Relaxed structures: Na4MgAu

In Na4MgAu, one Mg atom in 4 was replaced by Li, Mn or Cd. All runs used one cell of 24 atoms, in which the atoms and the lattice relaxed.

Na4MgAu (I422), relaxed in PBEsol (VASP):
{"group": "I422", "cell": {"a": 7.846, "c": 5.402}, "sites": [["Au", "2b", 0, 0, 0.5], ["Mg", "2a", 0, 0, 0], ["Na", "8j", 0.1626, 0.3374, 0.75]]}

Li substituting for Mg in Na4MgAu (I422), 1 in 4, relaxed in PBEsol (VASP):
{"group": "I422", "cell": {"a": 11.037, "c": 10.784}, "sites": [["Au", "4c", 0, 0.5, 0], ["Au", "4e", 0, 0, 0.2504], ["Li", "2a", 0, 0, 0], ["Mg", "2b", 0, 0, 0.5], ["Mg", "4d", 0, 0.5, 0.25], ["Na", "16k", 0.0843, 0.2449, 0.1261], ["Na", "16k", 0.0905, 0.251, 0.6231]]}

Mn substituting for Mg in Na4MgAu (I422), 1 in 4, spin-polarized, relaxed in PBEsol (VASP):
{"group": "I422", "cell": {"a": 11.033, "c": 10.74}, "sites": [["Au", "4c", 0, 0.5, 0], ["Au", "4e", 0, 0, 0.2444], ["Mg", "2b", 0, 0, 0.5], ["Mg", "4d", 0, 0.5, 0.25], ["Mn", "2a", 0, 0, 0], ["Na", "16k", 0.0859, 0.2457, 0.1226], ["Na", "16k", 0.0879, 0.2496, 0.6254]]}

Cd substituting for Mg in Na4MgAu (I422), 1 in 4, relaxed in PBEsol (VASP):
{"group": "I422", "cell": {"a": 11.041, "c": 10.842}, "sites": [["Au", "4c", 0, 0.5, 0], ["Au", "4e", 0, 0, 0.2553], ["Cd", "2a", 0, 0, 0], ["Mg", "2b", 0, 0, 0.5], ["Mg", "4d", 0, 0.5, 0.25], ["Na", "16k", 0.0844, 0.2459, 0.1249], ["Na", "16k", 0.0888, 0.2514, 0.6232]]}
